Relaxed structures: HfN

Hydrostatic pressure was applied to HfN. The atoms and the lattice relaxed at each pressure.

HfN (Fm-3m), at 5 GPa, relaxed in PBEsol (our DFT code):
{"group": "Fm-3m", "cell": {"a": 4.476}, "sites": [["Hf", "4a", 0, 0, 0], ["N", "4b", 0, 0, 0.5]]}

HfN (Fm-3m), at 5 GPa, relaxed in LDA (VASP):
{"group": "Fm-3m", "cell": {"a": 4.441}, "sites": [["Hf", "4a", 0, 0, 0], ["N", "4b", 0, 0, 0.5]]}

HfN (Fm-3m), at 5 GPa, relaxed in r2SCAN (our DFT code):
{"group": "Fm-3m", "cell": {"a": 4.5}, "sites": [["Hf", "4a", 0, 0, 0], ["N", "4b", 0, 0, 0.5]]}

HfN (Fm-3m), at 5 GPa, relaxed in PBE (CP2K):
{"group": "Fm-3m", "cell": {"a": 4.489}, "sites": [["Hf", "4a", 0, 0, 0], ["N", "4b", 0, 0, 0.5]]}

HfN (Fm-3m), at 10 GPa, relaxed in PBEsol (our DFT code):
{"group": "Fm-3m", "cell": {"a": 4.453}, "sites": [["Hf", "4a", 0, 0, 0], ["N", "4b", 0, 0, 0.5]]}

HfN (Fm-3m), at 10 GPa, relaxed in LDA (VASP):
{"group": "Fm-3m", "cell": {"a": 4.419}, "sites": [["Hf", "4a", 0, 0, 0], ["N", "4b", 0, 0, 0.5]]}

HfN (Fm-3m), at 10 GPa, relaxed in r2SCAN (our DFT code):
{"group": "Fm-3m", "cell": {"a": 4.476}, "sites": [["Hf", "4a", 0, 0, 0], ["N", "4b", 0, 0, 0.5]]}

HfN (Fm-3m), at 10 GPa, relaxed in PBE (CP2K):
{"group": "Fm-3m", "cell": {"a": 4.464}, "sites": [["Hf", "4a", 0, 0, 0], ["N", "4b", 0, 0, 0.5]]}

HfN (Fm-3m), at 20 GPa, relaxed in PBEsol (our DFT code):
{"group": "Fm-3m", "cell": {"a": 4.41}, "sites": [["Hf", "4a", 0, 0, 0], ["N", "4b", 0, 0, 0.5]]}

HfN (Fm-3m), at 20 GPa, relaxed in LDA (VASP):
{"group": "Fm-3m", "cell": {"a": 4.38}, "sites": [["Hf", "4a", 0, 0, 0], ["N", "4b", 0, 0, 0.5]]}

HfN (Fm-3m), at 20 GPa, relaxed in r2SCAN (our DFT code):
{"group": "Fm-3m", "cell": {"a": 4.433}, "sites": [["Hf", "4a", 0, 0, 0], ["N", "4b", 0, 0, 0.5]]}

HfN (Fm-3m), at 20 GPa, relaxed in PBE (CP2K):
{"group": "Fm-3m", "cell": {"a": 4.42}, "sites": [["Hf", "4a", 0, 0, 0], ["N", "4b", 0, 0, 0.5]]}
